Crystal record: GdNiMg4Ge2 (R-3m)

This crystal was modelled from GdNiAl4Ge2 (R-3m) by replacing Al by Mg.

How was it computed?
We optimised the atoms and lattice with plane-wave PBEsol in VASP, keeping the symmetry. For comparison we relaxed it with the machine-learned potential MACE-MPA-0.

Computing times, on virtual CPUs of a shared Intel Xeon server
Method | k-points | One run
PBEsol (VASP) | 11×11×11 | not given
MACE-MPA-0 | n/a | under 1 s on 1 CPU
PBEsol+DMFT (w2dynamics) | 10×10×10 | 51 min on 8 CPUs
One run is the wall time to compute the 8-atom cell from scratch, at fixed geometry with those k-points, plus any analysis of its bands, orbitals and charges, which differs between methods. DMFT's k-points and times are for primitive cells, which can have fewer atoms, and one run covers its bands and all the iterations of its loop.

PBEsol: Without U the 4f levels lie too near the Fermi level. The density of states is a broadened average over interpolated bands, and can be 20% or more from the value at the Fermi level itself. The spins were started parallel, and another order may lie lower.

Where are the atoms?
data_GdNiMg4Ge2
_symmetry_space_group_name_H-M 'R-3m'
_symmetry_Int_Tables_number 166
_cell_length_a 4.377
_cell_length_b 4.377
_cell_length_c 30.85
_cell_angle_alpha 90
_cell_angle_beta 90
_cell_angle_gamma 120
loop_
_atom_site_label
_atom_site_fract_x
_atom_site_fract_y
_atom_site_fract_z
Mg1 0 0 0.1935
Mg2 0 0 0.4132
Ni1 0 0 0.5
Ge1 0 0 0.2832
Gd1 0 0 0

What does the calculation predict?
Property | PBEsol | MACE-MPA-0
Formation energy (eV/atom) | −0.245 | −0.259
Spin moment per atom (μB) | 0.87 | n/a
Volume per atom (Å³) | 21.32 | 22.17
Bulk modulus (GPa) | n/a | 53
Density of states at E_F (states/eV per atom) | 0.40 | n/a

It has no band gap in PBEsol. Dynamical mean-field theory (PBEsol+DMFT in w2dynamics; U = 8.5 eV and J = 0.93 eV on Ni d; no 4f states) describes the paramagnet at 600 K. Such results depend on U and J. The paramagnet is a Fermi liquid. It has a mass enhancement of 1.0 and no large unscreened d moment.

What is known of its stability?
At 0 K, MACE-MPA-0 finds no imaginary vibration in a supercell of 32 atoms.